Monoclinic La2Pt2IBr from first principles

La2Pt2IBr was built from LaPtI (P-3m1) by replacing 50% of the I by Br in an ordered pattern.

How was it computed?
Structure relaxed by r2SCAN+D3(BJ) in our DFT code. Also run on that structure: the hybrid HSE06+D3(BJ) (VASP). Relaxed separately: rVV10 (our DFT code).

Computing times, on virtual CPUs of a shared AMD EPYC server
Method | k-points | One run
r2SCAN+D3(BJ) (our DFT code) | 6×6×6 | 3.2 min on 2 CPUs
rVV10 (our DFT code) | 6×6×6 | 1.7 min on 2 CPUs
r2SCAN+D3(BJ)-ATM (our DFT code) | 6×6×6 | 1.8 min on 2 CPUs
DSH (VASP) | 3×3×3 | not given
HSE06+D3(BJ) (VASP) | 3×3×3 | not given
One run is the wall time to compute the 12-atom cell from scratch, at fixed geometry with those k-points, plus any analysis of its bands, orbitals and charges, which differs between methods. One run of DSH (VASP) leaves out the run for its permittivity.

Spin-orbit coupling is left out of the properties listed below, though the crystal holds I and Pt. The formation energy's elemental references include the Br2 molecule and the I2 molecule.

Where are the atoms?
The crystal is monoclinic (C2/m). Its primitive cell in extended XYZ format, in Å:
12
Lattice="2.181 -3.7776 0 -6.5141 -3.7609 -0.1285 2.0012 3.6738 -11.3102" pbc="T T T"
Br -4.293 -4.997 -3.991
Br -0.205 -2.637 -7.512
I -2.111 -1.219 -4.234
I 1.945 1.123 -7.141
La -2.347 -3.874 -9.417
La -0.205 -0.118 -9.349
La -2.151 -3.76 -2.085
La 0.039 0.023 -2.025
Pt 2.014 -1.356 -10.861
Pt -2.35 -1.357 -10.936
Pt -4.33 -2.5 -0.567
Pt 0.002 -2.517 -0.514

What is known of its stability?
At 0 K, r2SCAN+D3(BJ) finds no imaginary vibration at the zone centre.

What does the calculation predict?
Property | Method and value
Band gap (eV) | r2SCAN+D3(BJ) gives 1.35, HSE06+D3(BJ) gives 1.50, rVV10 gives 1.19
Formation energy (eV/atom) | r2SCAN+D3(BJ) gives −1.660, rVV10 gives −1.562
Volume per atom (Å³) | r2SCAN+D3(BJ) gives 31.09, rVV10 gives 31.87
Bulk modulus (GPa) | rVV10 gives 32